Relaxed structures: Ca2GeO4

In Ca2GeO4, one Ge atom in 4 was replaced by B, In or Sn. All runs used one cell of 28 atoms, in which the atoms and the lattice relaxed.

Ca2GeO4 (Fddd), relaxed in HSE12:
{"group": "Fddd", "origin": 2, "cell": {"a": 6.303, "b": 10.115, "c": 12.226}, "sites": [["Ca", "16f", 0.125, 0.3133, 0.125], ["Ge", "8b", 0.125, 0.125, 0.625], ["O", "32h", 0.0362, 0.2638, 0.9469]]}

B substituting for Ge in Ca2GeO4 (Fddd), 1 in 4, spin-polarized, relaxed in r2SCAN:
{"group": "C222", "cell": {"a": 9.959, "b": 12.172, "c": 6.219}, "sites": [["B", "2b", 0, 0.5, 0], ["Ca", "4e", 0.195, 0, 0], ["Ca", "4f", 0.1812, 0.5, 0.5], ["Ca", "8l", 0.0618, 0.2536, 0.7562], ["Ge", "2d", 0, 0, 0.5], ["Ge", "4k", 0.25, 0.25, 0.2576], ["O", "8l", 0.0918, 0.437, 0.8572], ["O", "8l", 0.1149, 0.0727, 0.663], ["O", "8l", 0.1365, 0.3212, 0.422], ["O", "8l", 0.1395, 0.177, 0.0903]]}

B substituting for Ge in Ca2GeO4 (Fddd), 1 in 4, spin-polarized, relaxed in PBEsol:
{"group": "C222", "cell": {"a": 9.934, "b": 12.109, "c": 6.204}, "sites": [["B", "2b", 0, 0.5, 0], ["Ca", "4e", 0.1959, 0, 0], ["Ca", "4f", 0.1814, 0.5, 0.5], ["Ca", "8l", 0.0616, 0.2537, 0.7563], ["Ge", "2d", 0, 0, 0.5], ["Ge", "4k", 0.25, 0.25, 0.2577], ["O", "8l", 0.0924, 0.4368, 0.8566], ["O", "8l", 0.1164, 0.073, 0.664], ["O", "8l", 0.1351, 0.3215, 0.423], ["O", "8l", 0.1382, 0.1766, 0.0895]]}

B substituting for Ge in Ca2GeO4 (Fddd), 1 in 4, spin-polarized, relaxed in r2SCAN+D3(BJ):
{"group": "C222", "cell": {"a": 9.912, "b": 12.137, "c": 6.195}, "sites": [["B", "2b", 0, 0.5, 0], ["Ca", "4e", 0.1947, 0, 0], ["Ca", "4f", 0.1807, 0.5, 0.5], ["Ca", "8l", 0.0623, 0.2536, 0.7563], ["Ge", "2d", 0, 0, 0.5], ["Ge", "4k", 0.25, 0.25, 0.2576], ["O", "8l", 0.0921, 0.4369, 0.8569], ["O", "8l", 0.1154, 0.0729, 0.6631], ["O", "8l", 0.136, 0.3214, 0.4221], ["O", "8l", 0.1391, 0.1768, 0.0902]]}

B substituting for Ge in Ca2GeO4 (Fddd), 1 in 4, spin-polarized, relaxed in HSE12:
{"group": "C222", "cell": {"a": 9.971, "b": 12.155, "c": 6.214}, "sites": [["B", "2b", 0, 0.5, 0], ["Ca", "4e", 0.1944, 0, 0], ["Ca", "4f", 0.1815, 0.5, 0.5], ["Ca", "8l", 0.0612, 0.2536, 0.7561], ["Ge", "2d", 0, 0, 0.5], ["Ge", "4k", 0.25, 0.25, 0.2579], ["O", "8l", 0.0909, 0.4372, 0.8579], ["O", "8l", 0.114, 0.0726, 0.6624], ["O", "8l", 0.1374, 0.3211, 0.4219], ["O", "8l", 0.1403, 0.1773, 0.0912]]}

In substituting for Ge in Ca2GeO4 (Fddd), 1 in 4, spin-polarized, relaxed in r2SCAN:
{"group": "C222", "cell": {"a": 10.325, "b": 12.177, "c": 6.401}, "sites": [["Ca", "4e", 0.1817, 0, 0], ["Ca", "4f", 0.1977, 0.5, 0.5], ["Ca", "8l", 0.0626, 0.2506, 0.7471], ["Ge", "2d", 0, 0, 0.5], ["Ge", "4k", 0.25, 0.25, 0.2447], ["In", "2b", 0, 0.5, 0], ["O", "8l", 0.1074, 0.0733, 0.6607], ["O", "8l", 0.1348, 0.4267, 0.8205], ["O", "8l", 0.1366, 0.1806, 0.0856], ["O", "8l", 0.1391, 0.3224, 0.4043]]}

In substituting for Ge in Ca2GeO4 (Fddd), 1 in 4, spin-polarized, relaxed in PBEsol:
{"group": "C222", "cell": {"a": 10.314, "b": 12.128, "c": 6.356}, "sites": [["Ca", "4e", 0.1833, 0, 0], ["Ca", "4f", 0.197, 0.5, 0.5], ["Ca", "8l", 0.0632, 0.2508, 0.7478], ["Ge", "2d", 0, 0, 0.5], ["Ge", "4k", 0.25, 0.25, 0.2449], ["In", "2b", 0, 0.5, 0], ["O", "8l", 0.109, 0.0735, 0.6616], ["O", "8l", 0.1352, 0.1799, 0.086], ["O", "8l", 0.1361, 0.4243, 0.8213], ["O", "8l", 0.1376, 0.3227, 0.4057]]}

In substituting for Ge in Ca2GeO4 (Fddd), 1 in 4, spin-polarized, relaxed in r2SCAN+D3(BJ):
{"group": "C222", "cell": {"a": 10.281, "b": 12.135, "c": 6.374}, "sites": [["Ca", "4e", 0.1811, 0, 0], ["Ca", "4f", 0.1975, 0.5, 0.5], ["Ca", "8l", 0.063, 0.2508, 0.7472], ["Ge", "2d", 0, 0, 0.5], ["Ge", "4k", 0.25, 0.25, 0.245], ["In", "2b", 0, 0.5, 0], ["O", "8l", 0.1077, 0.0734, 0.661], ["O", "8l", 0.1355, 0.4265, 0.8208], ["O", "8l", 0.1361, 0.1804, 0.0857], ["O", "8l", 0.1386, 0.3225, 0.405]]}

In substituting for Ge in Ca2GeO4 (Fddd), 1 in 4, spin-polarized, relaxed in HSE12:
{"group": "C222", "cell": {"a": 10.317, "b": 12.161, "c": 6.411}, "sites": [["Ca", "4e", 0.1821, 0, 0], ["Ca", "4f", 0.1978, 0.5, 0.5], ["Ca", "8l", 0.0617, 0.2502, 0.7466], ["Ge", "2d", 0, 0, 0.5], ["Ge", "4k", 0.25, 0.25, 0.2445], ["In", "2b", 0, 0.5, 0], ["O", "8l", 0.1068, 0.0732, 0.6596], ["O", "8l", 0.1335, 0.428, 0.8203], ["O", "8l", 0.1377, 0.1804, 0.0858], ["O", "8l", 0.1398, 0.3223, 0.4031]]}

Sn substituting for Ge in Ca2GeO4 (Fddd), 1 in 4, relaxed in r2SCAN:
{"group": "C222", "cell": {"a": 10.248, "b": 12.244, "c": 6.375}, "sites": [["Ca", "4e", 0.1822, 0, 0], ["Ca", "4f", 0.1948, 0.5, 0.5], ["Ca", "8l", 0.0625, 0.2489, 0.747], ["Ge", "2d", 0, 0, 0.5], ["Ge", "4k", 0.25, 0.25, 0.244], ["O", "8l", 0.1093, 0.072, 0.6613], ["O", "8l", 0.1273, 0.4238, 0.8265], ["O", "8l", 0.1367, 0.1791, 0.0859], ["O", "8l", 0.1389, 0.3231, 0.4032], ["Sn", "2b", 0, 0.5, 0]]}

Sn substituting for Ge in Ca2GeO4 (Fddd), 1 in 4, relaxed in PBEsol:
{"group": "C222", "cell": {"a": 10.226, "b": 12.176, "c": 6.358}, "sites": [["Ca", "4e", 0.1827, 0, 0], ["Ca", "4f", 0.195, 0.5, 0.5], ["Ca", "8l", 0.0618, 0.2489, 0.7472], ["Ge", "2d", 0, 0, 0.5], ["Ge", "4k", 0.25, 0.25, 0.244], ["O", "8l", 0.1106, 0.0724, 0.6622], ["O", "8l", 0.1286, 0.4234, 0.8261], ["O", "8l", 0.1352, 0.1787, 0.0851], ["O", "8l", 0.1375, 0.3235, 0.4041], ["Sn", "2b", 0, 0.5, 0]]}

Sn substituting for Ge in Ca2GeO4 (Fddd), 1 in 4, relaxed in r2SCAN+D3(BJ):
{"group": "C222", "cell": {"a": 10.202, "b": 12.206, "c": 6.348}, "sites": [["Ca", "4e", 0.1817, 0, 0], ["Ca", "4f", 0.1944, 0.5, 0.5], ["Ca", "8l", 0.0628, 0.2489, 0.7469], ["Ge", "2d", 0, 0, 0.5], ["Ge", "4k", 0.25, 0.25, 0.2441], ["O", "8l", 0.1097, 0.0721, 0.6616], ["O", "8l", 0.1279, 0.4236, 0.8266], ["O", "8l", 0.1362, 0.179, 0.0858], ["O", "8l", 0.1384, 0.3233, 0.4036], ["Sn", "2b", 0, 0.5, 0]]}

Sn substituting for Ge in Ca2GeO4 (Fddd), 1 in 4, relaxed in HSE12:
{"group": "C222", "cell": {"a": 10.251, "b": 12.232, "c": 6.371}, "sites": [["Ca", "4e", 0.1828, 0, 0], ["Ca", "4f", 0.1946, 0.5, 0.5], ["Ca", "8l", 0.0624, 0.2487, 0.7471], ["Ge", "2d", 0, 0, 0.5], ["Ge", "4k", 0.25, 0.25, 0.2438], ["O", "8l", 0.1086, 0.072, 0.6604], ["O", "8l", 0.1259, 0.4239, 0.827], ["O", "8l", 0.1376, 0.179, 0.0864], ["O", "8l", 0.1397, 0.323, 0.4021], ["Sn", "2b", 0, 0.5, 0]]}
